Relaxed structures: MnTe

In MnTe, one Mn atom in 18 was replaced by Al or Ni. All runs used one cell of 36 atoms, in which the atoms and the lattice relaxed.

MnTe (P63/mmc), spin-polarized, relaxed in PBEsol (Quantum ESPRESSO):
{"group": "P6_3/mmc", "cell": {"a": 3.994, "c": 6.27}, "sites": [["Mn", "2a", 0, 0, 0], ["Te", "2d", "1/3", "2/3", 0.75]]}

Al substituting for Mn in MnTe (P63/mmc), 1 in 18, spin-polarized, relaxed in PBEsol (Quantum ESPRESSO):
{"group": "R-3m", "cell": {"a": 12.039, "c": 18.863}, "sites": [["Al", "3a", 0, 0, 0], ["Mn", "3b", 0, 0, 0.5], ["Mn", "6c", 0, 0, 0.1715], ["Mn", "6c", 0, 0, 0.3321], ["Mn", "18f", 0, 0.3343, 0], ["Mn", "18g", 0, 0.3301, 0.5], ["Te", "18h", 0.1095, 0.5548, 0.9169], ["Te", "18h", 0.1106, 0.2211, 0.5842], ["Te", "18h", 0.1107, 0.5553, 0.5831]]}

Ni substituting for Mn in MnTe (P63/mmc), 1 in 18, spin-polarized, relaxed in PBEsol (Quantum ESPRESSO):
{"group": "R-3m", "cell": {"a": 11.997, "c": 18.457}, "sites": [["Mn", "3b", 0, 0, 0.5], ["Mn", "6c", 0, 0, 0.1604], ["Mn", "6c", 0, 0, 0.3348], ["Mn", "18f", 0, 0.3389, 0], ["Mn", "18g", 0, 0.3397, 0.5], ["Ni", "3a", 0, 0, 0], ["Te", "18h", 0.1095, 0.219, 0.2482], ["Te", "18h", 0.1102, 0.2205, 0.922], ["Te", "18h", 0.1106, 0.5553, 0.2488]]}
